Orthorhombic Zr2Ag3Ge from first principles

This crystal was built from Zr2Zn3Ga (Pmm2) by replacing Ga by Ge, then replacing Zn by Ag.

Method
The DFT code relaxed the cell in r2SCAN, with the DFT code's soft PAW datasets, plane waves to 500 eV, Gaussian smearing of 0.1 eV. A copy was also relaxed with the hybrid HSE06, PBEsol and the machine-learned potential MACE-MPA-0.

Computing times, on virtual CPUs of a shared Intel Xeon server
Method | k-points | One run
r2SCAN | 11×8×5 | 3.4 min on 2 CPUs
PBEsol | 11×8×5 | 5.4 min on 1 CPU
r2SCAN+SOC | 11×8×5 | 5.7 min on 2 CPUs
HSE06 | 9×7×4 | 4.3 min on 4 CPUs
HSE12s | 9×7×4 | 2.7 min on 6 CPUs
MACE-MPA-0 | n/a | 1 s on 1 CPU
One run is the wall time to compute the 6-atom cell from scratch, at fixed geometry with those k-points, plus any analysis of its bands, orbitals and charges, which differs between methods.

HSE06 tends to make a metal's bands too wide and its moments too large, so a GGA is often nearer to measurement. The density of states is a broadened average over interpolated bands, and can be 20% or more from the value at the Fermi level itself.

Properties
Property | r2SCAN | HSE06 | PBEsol | MACE-MPA-0
Formation energy (eV/atom) | −0.183 | −0.173 | −0.249 | −0.167
Volume per atom (Å³) | 18.48 | 18.50 | 17.92 | 18.89
Bulk modulus (GPa) | n/a | n/a | 126 | 98
Density of states at E_F (states/eV per atom) | 0.39 | 0.31 | 0.40 | n/a
Shear modulus (GPa) | n/a | n/a | 42 | 30
Debye temperature from elasticity (K) | n/a | n/a | 277 | 238
Highest phonon at Γ (cm⁻¹) | 211 | 211 | 218 | 199

It has no band gap in r2SCAN. It has none in HSE06 or HSE12s either.

Stability
At 0 K, r2SCAN finds no imaginary vibration at the zone centre, though MACE-MPA-0 finds it unstable, with imaginary vibration in a supercell of 48 atoms (down to 90i cm⁻¹).

Structure
The crystal is orthorhombic (Pmm2). Its primitive cell in fractional coordinates:
a, b, c = 2.984, 4.652, 7.986 Å; α, β, γ = 90°, 90°, 90°
Ag 0.5 0 0.3297
Ag 0.5 0 0.6662
Ag 0.5 0.5 0.8347
Ge 0.5 0.5 0.1655
Zr 0 0 0.0014
Zr 0 0.5 0.494